Relaxed structures: PbSn2Te2Se

In PbSn2Te2Se, every Pb atom was replaced by Ge or Cd. Each began in the structure of PbSn2Te2Se, and the atoms and the lattice relaxed within its symmetry.

PbSn2Te2Se (C2), relaxed in PBEsol:
{"group": "C2", "cell": {"a": 7.606, "b": 13.26, "c": 7.627, "beta": 109.58}, "sites": [["Pb", "4c", 0.2313, 0.2434, 0.2468], ["Se", "2a", 0, 0.0741, 0], ["Se", "2b", 0, 0.2584, 0.5], ["Sn", "4c", 0.2339, 0.0878, 0.7499], ["Sn", "4c", 0.2486, 0.4139, 0.7478], ["Te", "2a", 0, 0.43, 0], ["Te", "2a", 0, 0.7504, 0], ["Te", "2b", 0, 0.5818, 0.5], ["Te", "2b", 0, 0.9153, 0.5]]}

GeSn2Te2Se (C2), unstable to distortion according to a learned potential, relaxed in PBEsol:
{"group": "C2", "cell": {"a": 7.396, "b": 13.028, "c": 7.423, "beta": 110.03}, "sites": [["Ge", "4c", 0.2393, 0.2519, 0.252], ["Se", "2a", 0, 0.0797, 0], ["Se", "2b", 0, 0.2487, 0.5], ["Sn", "4c", 0.2292, 0.0926, 0.7444], ["Sn", "4c", 0.2464, 0.926, 0.245], ["Te", "2a", 0, 0.4046, 0], ["Te", "2a", 0, 0.7444, 0], ["Te", "2b", 0, 0.5878, 0.5], ["Te", "2b", 0, 0.8937, 0.5]]}

CdSn2Te2Se (C2), unstable to distortion according to a learned potential, relaxed in PBEsol:
{"group": "C2", "cell": {"a": 7.507, "b": 12.762, "c": 7.489, "beta": 109.72}, "sites": [["Cd", "4c", 0.2327, 0.7434, 0.743], ["Se", "2a", 0, 0.7541, 0], ["Se", "2b", 0, 0.5886, 0.5], ["Sn", "4c", 0.2312, 0.5878, 0.2479], ["Sn", "4c", 0.2459, 0.9154, 0.2447], ["Te", "2a", 0, 0.0955, 0], ["Te", "2a", 0, 0.4063, 0], ["Te", "2b", 0, 0.251, 0.5], ["Te", "2b", 0, 0.9112, 0.5]]}

CdSn2Te2Se (C2), held on the lattice of PbSn2Te2Se, relaxed in r2SCAN:
{"group": "C2", "cell": {"a": 7.693, "b": 13.764, "c": 7.728, "beta": 109.79}, "sites": [["Cd", "4c", 0.2493, 0.2384, 0.2598], ["Se", "2a", 0, 0.1257, 0], ["Se", "2b", 0, 0.2693, 0.5], ["Sn", "4c", 0.2289, 0.4059, 0.7241], ["Sn", "4c", 0.2487, 0.0845, 0.7759], ["Te", "2a", 0, 0.4279, 0], ["Te", "2a", 0, 0.7452, 0], ["Te", "2b", 0, 0.5855, 0.5], ["Te", "2b", 0, 0.8888, 0.5]]}

CdSn2Te2Se (C2), held on the lattice of PbSn2Te2Se, relaxed in PBEsol:
{"group": "C2", "cell": {"a": 7.606, "b": 13.273, "c": 7.622, "beta": 109.56}, "sites": [["Cd", "4c", 0.2375, 0.2394, 0.245], ["Se", "2a", 0, 0.1039, 0], ["Se", "2b", 0, 0.2608, 0.5], ["Sn", "4c", 0.236, 0.4086, 0.7333], ["Sn", "4c", 0.2381, 0.0839, 0.7589], ["Te", "2a", 0, 0.4178, 0], ["Te", "2a", 0, 0.7526, 0], ["Te", "2b", 0, 0.5945, 0.5], ["Te", "2b", 0, 0.9065, 0.5]]}
